Relaxed structures: Ti

In pure Ti, every Ti atom was replaced by Nb or Ta. Each began in the structure of Ti, and the atoms and the lattice relaxed within its symmetry.

Ti (P63/mmc), relaxed in MS2 (GPAW):
{"group": "P6_3/mmc", "cell": {"a": 2.929, "c": 4.63}, "sites": [["Ti", "2c", "1/3", "2/3", 0.25]]}

Nb (P63/mmc), unstable to distortion according to a learned potential, relaxed in MS2 (GPAW):
{"group": "P6_3/mmc", "cell": {"a": 2.852, "c": 5.192}, "sites": [["Nb", "2c", "1/3", "2/3", 0.25]]}
